Relaxed structures: Ru2Co7Cu7

The amount of Fe in Ru2Co7Cu7 was varied, by putting it in place of one Co atom (site 6 of 7) in cells of 48 and 16 atoms. In each cell the atoms and the lattice relaxed.

Fe substituting for Co (site 6 of 7) in Ru2Co7Cu7 (P3m1), 4.76% Fe, spin-polarized, relaxed in r2SCAN:
{"group": "P31m", "cell": {"a": 4.414, "c": 33.133}, "sites": [["Co", "1a", 0, 0, 0.0272], ["Co", "1a", 0, 0, 0.4045], ["Co", "1a", 0, 0, 0.5306], ["Co", "2b", "1/3", "2/3", 0.0272], ["Co", "2b", "1/3", "2/3", 0.4045], ["Co", "2b", "1/3", "2/3", 0.5305], ["Co", "2b", "1/3", "2/3", 0.781], ["Co", "3c", 0, 0.3333, 0.221], ["Co", "3c", 0, 0.3334, 0.3469], ["Co", "3c", 0, 0.3335, 0.9695], ["Cu", "1a", 0, 0, 0.2837], ["Cu", "1a", 0, 0, 0.6558], ["Cu", "1a", 0, 0, 0.9066], ["Cu", "2b", "1/3", "2/3", 0.2837], ["Cu", "2b", "1/3", "2/3", 0.6555], ["Cu", "2b", "1/3", "2/3", 0.9069], ["Cu", "3c", 0, 0.333, 0.5932], ["Cu", "3c", 0, 0.3333, 0.4675], ["Cu", "3c", 0, 0.335, 0.8441], ["Cu", "3c", 0, 0.3352, 0.718], ["Fe", "1a", 0, 0, 0.781], ["Ru", "1a", 0, 0, 0.158], ["Ru", "2b", "1/3", "2/3", 0.158], ["Ru", "3c", 0, 0.3333, 0.0923]]}

Fe substituting for Co (site 6 of 7) in Ru2Co7Cu7 (P3m1), 4.76% Fe, spin-polarized, relaxed in PBEsol:
{"group": "P31m", "cell": {"a": 4.387, "c": 32.678}, "sites": [["Co", "1a", 0, 0, 0.0278], ["Co", "1a", 0, 0, 0.4045], ["Co", "1a", 0, 0, 0.53], ["Co", "2b", "1/3", "2/3", 0.0278], ["Co", "2b", "1/3", "2/3", 0.4045], ["Co", "2b", "1/3", "2/3", 0.5299], ["Co", "2b", "1/3", "2/3", 0.7811], ["Co", "3c", 0, 0.3331, 0.9697], ["Co", "3c", 0, 0.3333, 0.2212], ["Co", "3c", 0, 0.3333, 0.3469], ["Cu", "1a", 0, 0, 0.2839], ["Cu", "1a", 0, 0, 0.6554], ["Cu", "1a", 0, 0, 0.9068], ["Cu", "2b", "1/3", "2/3", 0.2839], ["Cu", "2b", "1/3", "2/3", 0.6552], ["Cu", "2b", "1/3", "2/3", 0.907], ["Cu", "3c", 0, 0.3331, 0.5922], ["Cu", "3c", 0, 0.3333, 0.4675], ["Cu", "3c", 0, 0.3353, 0.8437], ["Cu", "3c", 0, 0.3353, 0.7184], ["Fe", "1a", 0, 0, 0.781], ["Ru", "1a", 0, 0, 0.1589], ["Ru", "2b", "1/3", "2/3", 0.1589], ["Ru", "3c", 0, 0.3333, 0.0922]]}

Fe substituting for Co (site 6 of 7) in Ru2Co7Cu7 (P3m1), 14.3% Fe, spin-polarized, relaxed in r2SCAN:
16
Lattice="2.5509 0 0 -1.2755 2.2092 0 0 0 33.1536" pbc="T T T"
Co 1.275 0.736 0.916
Ru 0 0 3.073
Ru 1.275 0.736 5.242
Co 0 0 7.33
Cu 1.275 0.736 9.404
Co 0 0 11.495
Co 1.275 0.736 13.404
Cu 0 0 15.492
Co 1.275 0.736 17.58
Cu 0 0 19.654
Cu 1.275 0.736 21.714
Cu 0 0 23.78
Fe 1.275 0.736 25.894
Cu 0 0 28.008
Cu 1.275 0.736 30.083
Co 0 0 32.161

Fe substituting for Co (site 6 of 7) in Ru2Co7Cu7 (P3m1), 14.3% Fe, spin-polarized, relaxed in PBEsol:
16
Lattice="2.5352 0 0 -1.2676 2.1956 0 0 0 32.7227" pbc="T T T"
Co 1.268 0.732 0.926
Ru 0 0 3.028
Ru 1.268 0.732 5.203
Co 0 0 7.24
Cu 1.268 0.732 9.288
Co 0 0 11.346
Co 1.268 0.732 13.228
Cu 0 0 15.288
Co 1.268 0.732 17.328
Cu 0 0 19.36
Cu 1.268 0.732 21.419
Cu 0 0 23.483
Fe 1.268 0.732 25.557
Cu 0 0 27.631
Cu 1.268 0.732 29.704
Co 0 0 31.751

Fe substituting for Co (site 6 of 7) in Ru2Co7Cu7 (P3m1), 14.3% Fe, spin-polarized, relaxed in HSE06:
16
Lattice="2.6095 0 0 -1.3048 2.2599 0 0 0 33.7792" pbc="T T T"
Co 1.305 0.753 0.967
Ru 0 0 3.185
Ru 1.305 0.753 5.248
Co 0 0 7.384
Cu 1.305 0.753 9.508
Co 0 0 11.66
Co 1.305 0.753 13.664
Cu 0 0 15.784
Co 1.305 0.753 17.919
Cu 0 0 20.044
Cu 1.305 0.753 22.145
Cu 0 0 24.248
Fe 1.305 0.753 26.41
Cu 0 0 28.573
Cu 1.305 0.753 30.674
Co 0 0 32.819
